Relaxed structures: Hg3S2F2

One point defect at a time was put into Hg3S2F2: Hg vacancy; F interstitial. The perfect cell has 28 atoms. Its lattice was held, and the atoms relaxed.

Hg3S2F2 (I213), relaxed in HSE06 (our DFT code):
{"group": "I2_13", "cell": {"a": 8.31}, "sites": [["F", "8a", 0.0169, 0.0169, 0.0169], ["Hg", "12b", 0, 0.25, 0.3313], ["S", "8a", 0.2173, 0.2827, 0.7173]]}

Hg3S2F2 (I213), relaxed in r2SCAN+rVV10 (our DFT code):
{"group": "I2_13", "cell": {"a": 8.09}, "sites": [["F", "8a", 0.039, 0.039, 0.039], ["Hg", "12b", 0, 0.25, 0.3285], ["S", "8a", 0.2082, 0.2918, 0.7082]]}

Hg3S2F2 (I213), relaxed in AM05 (SIESTA):
{"group": "I2_13", "cell": {"a": 7.93}, "sites": [["F", "8a", 0.0492, 0.0492, 0.0492], ["Hg", "12b", 0, 0.25, 0.3317], ["S", "8a", 0.2004, 0.2996, 0.7004]]}

A neutral Hg vacancy in Hg3S2F2 (I213), 28-atom cell, relaxed in HSE06 (our DFT code) (doubtful: the cell, or its vacuum, may be too small for this result):
27
Lattice="0 8.3105 0 8.3105 0 0 0 0 -8.3105" pbc="T T T"
Hg 6.559 4.879 -8.298
Hg 1.752 7.587 -8.298
S 4.177 5.188 -8.18
S 4.133 7.277 -8.18
F 1.495 1.514 -6.607
F 6.815 2.641 -6.607
Hg 7.504 0.022 -6.202
Hg 0.806 4.133 -6.202
F 6.582 5.908 -6.004
F 1.729 6.558 -6.004
Hg 4.155 6.233 -4.483
S 4.374 0.286 -4.427
Hg 1.992 0.512 -4.422
Hg 6.318 3.643 -4.422
S 3.936 3.869 -4.427
S 7.968 0.295 -3.88
S 0.342 3.86 -3.88
Hg 0 6.233 -3.518
F 6.164 5.793 -2.416
F 2.147 6.672 -2.416
Hg 4.512 0.247 -1.974
Hg 3.799 3.908 -1.974
F 2.71 1.88 -1.607
F 5.601 2.275 -1.607
Hg 0 2.078 -0.413
S 0.58 4.38 -0.28
S 7.73 8.086 -0.28

A neutral Hg vacancy in Hg3S2F2 (I213), 28-atom cell, relaxed in PBEsol (our DFT code) (doubtful: the cell, or its vacuum, may be too small for this result):
27
Lattice="0 8.1352 0 8.1352 0 0 0 0 -8.1352" pbc="T T T"
Hg 6.444 4.774 -8.067
Hg 1.691 7.428 -8.067
S 4.071 5.052 -7.927
S 4.064 7.151 -7.927
F 1.484 1.477 -6.437
F 6.651 2.591 -6.437
Hg 7.361 0.203 -6.06
Hg 0.774 3.864 -6.06
F 6.385 5.882 -5.847
F 1.75 6.321 -5.847
Hg 4.068 6.101 -4.534
S 4.378 0.33 -4.363
S 3.757 3.737 -4.363
Hg 2.022 0.581 -4.108
Hg 6.113 3.486 -4.108
S 7.813 0.338 -3.71
S 0.322 3.73 -3.71
Hg 0 6.101 -3.541
F 5.902 5.802 -2.392
F 2.233 6.401 -2.392
Hg 4.599 0.065 -1.949
Hg 3.536 4.003 -1.949
F 2.476 1.851 -1.738
F 5.659 2.217 -1.738
Hg 0 2.034 -0.669
S 0.626 4.31 -0.299
S 7.51 7.892 -0.299

A neutral Hg vacancy in Hg3S2F2 (I213), 28-atom cell, relaxed in r2SCAN (our DFT code) (doubtful: the cell, or its vacuum, may be too small for this result):
27
Lattice="0 8.1825 0 8.1825 0 0 0 0 -8.1825" pbc="T T T"
Hg 6.473 4.771 -8.136
Hg 1.71 7.503 -8.136
S 4.095 5.088 -7.966
S 4.087 7.185 -7.966
F 1.466 1.477 -6.54
F 6.716 2.614 -6.54
Hg 7.37 0.122 -6.109
Hg 0.813 3.969 -6.109
F 6.51 5.812 -5.841
F 1.673 6.462 -5.841
Hg 4.091 6.137 -4.462
S 4.378 0.331 -4.392
S 3.804 3.76 -4.392
Hg 1.996 0.553 -4.242
Hg 6.186 3.538 -4.242
S 7.83 0.336 -3.76
S 0.353 3.755 -3.76
Hg 0 6.137 -3.529
F 5.926 5.703 -2.448
F 2.256 6.571 -2.448
Hg 4.515 0.177 -1.938
Hg 3.668 3.914 -1.938
F 2.598 1.78 -1.621
F 5.584 2.311 -1.621
Hg 0 2.046 -0.591
S 0.632 4.34 -0.319
S 7.55 7.933 -0.319

A neutral Hg vacancy in Hg3S2F2 (I213), 28-atom cell, relaxed in r2SCAN+rVV10 (our DFT code) (doubtful: the cell, or its vacuum, may be too small for this result):
27
Lattice="0 8.0898 0 8.0898 0 0 0 0 -8.0898" pbc="T T T"
Hg 6.407 4.705 -8.056
Hg 1.683 7.43 -8.056
S 4.041 5.018 -7.837
S 4.049 7.117 -7.837
F 1.469 1.464 -6.478
F 6.621 2.581 -6.478
Hg 7.268 0.138 -6.035
Hg 0.822 3.907 -6.035
F 6.443 5.746 -5.744
F 1.647 6.388 -5.744
Hg 4.045 6.067 -4.462
S 4.371 0.35 -4.363
S 3.719 3.695 -4.363
Hg 1.995 0.585 -4.165
Hg 6.095 3.46 -4.165
S 7.742 0.355 -3.686
S 0.348 3.69 -3.686
Hg 0 6.067 -3.487
F 5.804 5.67 -2.417
F 2.286 6.465 -2.417
Hg 4.523 0.133 -1.92
Hg 3.567 3.912 -1.92
F 2.534 1.722 -1.616
F 5.556 2.323 -1.616
Hg 0 2.022 -0.652
S 0.661 4.309 -0.331
S 7.429 7.826 -0.331

A neutral Hg vacancy in Hg3S2F2 (I213), 28-atom cell, relaxed in AM05 (SIESTA) (doubtful: the cell, or its vacuum, may be too small for this result):
27
Lattice="0 7.9304 0 7.9304 0 0 0 0 -7.9304" pbc="T T T"
S 3.995 4.891 -7.591
S 3.935 7.004 -7.591
F 1.367 1.376 -6.425
F 6.563 2.59 -6.425
Hg 7.084 0.162 -5.873
Hg 0.846 3.803 -5.873
F 6.403 5.583 -5.551
F 1.528 6.313 -5.551
Hg 3.965 5.948 -4.408
S 4.405 0.393 -4.33
S 3.526 3.572 -4.33
Hg 1.998 0.602 -4.135
Hg 5.932 3.363 -4.135
S 7.595 0.413 -3.509
S 0.335 3.552 -3.509
Hg 0 5.948 -3.408
F 5.594 5.454 -2.409
F 2.336 6.441 -2.409
Hg 4.45 0.138 -1.867
Hg 3.481 3.828 -1.867
F 2.451 1.596 -1.559
F 5.479 2.369 -1.559
Hg 0 1.983 -0.697
S 0.812 4.278 -0.338
S 7.119 7.617 -0.338
Hg 6.365 4.679 -0.054
Hg 1.566 7.217 -0.054

A neutral F interstitial in Hg3S2F2 (I213), 28-atom cell, spin-polarized, relaxed in HSE06 (our DFT code):
29
Lattice="0 8.3105 0 8.3105 0 0 0 0 -8.3105" pbc="T T T"
Hg 6.243 4.767 -8.203
S 3.886 4.389 -8.013
S 4.543 7.975 -7.897
Hg 4.095 2.017 -7.642
F 1.959 2.074 -6.362
F 6.465 2.221 -6.327
Hg 0.923 4.272 -6.318
Hg 7.762 8.304 -6.218
F 6.435 6.095 -6.033
F 1.99 6.372 -6.016
Hg 4.288 6.324 -4.774
S 3.821 4.004 -4.42
S 4.48 0.359 -4.305
Hg 6.113 3.256 -4.223
S 0.075 4.095 -4.058
Hg 2.133 0.712 -4.017
S 8.076 0.382 -3.881
Hg 8.22 6.365 -3.29
F 1.326 2.948 -2.853
F 6.101 6.075 -2.185
F 2.159 6.397 -2.197
Hg 3.516 4.26 -2.063
F 6.135 2.235 -2.016
Hg 4.891 0.06 -1.943
F 2.654 1.381 -1.438
Hg 0.083 2.082 -0.655
S 0.255 4.448 -0.326
S 8.129 8.046 -0.254
Hg 2.188 7.627 -0.019

A neutral F interstitial in Hg3S2F2 (I213), 28-atom cell, spin-polarized, relaxed in PBEsol (our DFT code):
29
Lattice="0 8.1352 0 8.1352 0 0 0 0 -8.1352" pbc="T T T"
Hg 6.098 4.638 -8.042
S 3.75 4.317 -7.777
S 4.513 7.732 -7.655
Hg 4.013 1.946 -7.411
F 6.397 2.286 -6.341
F 1.838 1.934 -6.235
Hg 0.814 4.208 -6.189
Hg 7.644 8.124 -6.106
F 6.412 5.857 -5.796
F 1.822 6.372 -5.805
Hg 4.2 6.214 -4.639
S 3.643 3.911 -4.381
S 4.469 0.418 -4.233
Hg 5.941 3.257 -4.193
Hg 2.113 0.675 -3.958
S 0.091 3.946 -3.922
S 7.87 0.437 -3.776
Hg 8.013 6.236 -3.306
F 1.362 2.82 -2.73
F 5.84 5.865 -2.244
F 2.178 6.315 -2.239
Hg 3.46 4.16 -2.004
Hg 4.845 0.069 -1.868
F 5.978 2.276 -1.897
F 2.683 1.35 -1.371
Hg 0.062 2.028 -0.624
S 0.283 4.404 -0.383
S 7.933 7.811 -0.313
Hg 2.168 7.415 -0.023

A neutral F interstitial in Hg3S2F2 (I213), 28-atom cell, spin-polarized, relaxed in r2SCAN (our DFT code):
29
Lattice="0 8.1825 0 8.1825 0 0 0 0 -8.1825" pbc="T T T"
Hg 6.129 4.652 -8.1
S 3.773 4.334 -7.822
S 4.546 7.777 -7.71
Hg 4.049 1.955 -7.437
F 6.459 2.353 -6.381
F 1.811 1.911 -6.317
Hg 0.792 4.239 -6.24
Hg 7.673 8.176 -6.148
F 6.475 5.858 -5.799
F 1.789 6.434 -5.813
Hg 4.207 6.224 -4.638
S 3.689 3.899 -4.396
S 4.475 0.394 -4.266
Hg 6.013 3.325 -4.186
Hg 2.112 0.682 -4.003
S 0.127 3.996 -3.947
S 7.904 0.452 -3.809
Hg 8.077 6.295 -3.32
F 1.368 2.815 -2.745
F 5.873 5.871 -2.309
F 2.236 6.374 -2.272
Hg 3.468 4.133 -2.007
Hg 4.858 0.07 -1.889
F 5.966 2.326 -1.864
F 2.707 1.37 -1.355
Hg 0.083 2.038 -0.634
S 0.279 4.43 -0.395
S 7.989 7.861 -0.316
Hg 2.185 7.457 -0.016

A neutral F interstitial in Hg3S2F2 (I213), 28-atom cell, spin-polarized, relaxed in AM05 (SIESTA):
29
Lattice="0 7.9304 0 7.9304 0 0 0 0 -7.9304" pbc="T T T"
Hg 2.105 7.069 -7.859
S 3.676 4.347 -7.579
S 4.458 7.514 -7.251
Hg 3.879 1.96 -7.165
F 6.382 2.352 -6.364
F 1.612 1.658 -6.229
Hg 7.354 7.875 -6.003
Hg 0.762 4.047 -5.897
F 6.447 5.532 -5.579
F 1.556 6.409 -5.517
Hg 4.315 6.143 -4.653
S 3.395 3.93 -4.46
Hg 5.648 3.007 -4.198
S 4.406 0.564 -4.066
Hg 2.014 0.588 -3.893
S 7.531 0.496 -3.659
S 7.897 3.738 -3.638
Hg 7.828 6.084 -3.157
F 1.51 2.695 -2.665
F 5.504 5.666 -2.341
F 2.254 6.367 -2.327
Hg 3.4 4.157 -2.031
Hg 4.798 0.051 -1.709
F 5.611 2.414 -1.655
F 2.625 1.19 -1.19
Hg 0.261 1.928 -0.627
S 0.504 4.333 -0.358
S 7.65 7.512 -0.445
Hg 6.053 4.452 -0.038
